Relaxed structures: Ti

In pure Ti, every Ti atom was replaced by Al or Nb. Each began in the structure of Ti, and the atoms and the lattice relaxed within its symmetry.

Ti (P63/mmc), relaxed in revPBE (ABINIT):
{"group": "P6_3/mmc", "cell": {"a": 2.961, "c": 4.686}, "sites": [["Ti", "2c", "1/3", "2/3", 0.25]]}

Al (P63/mmc), relaxed in revPBE (ABINIT):
{"group": "P6_3/mmc", "cell": {"a": 2.838, "c": 4.759}, "sites": [["Al", "2c", "1/3", "2/3", 0.25]]}

Al (P63/mmc), relaxed in PBE (SIESTA):
{"group": "P6_3/mmc", "cell": {"a": 2.832, "c": 4.753}, "sites": [["Al", "2c", "1/3", "2/3", 0.25]]}

Nb (P63/mmc), unstable to distortion according to a learned potential, relaxed in revPBE (ABINIT):
{"group": "P6_3/mmc", "cell": {"a": 2.885, "c": 5.252}, "sites": [["Nb", "2c", "1/3", "2/3", 0.25]]}
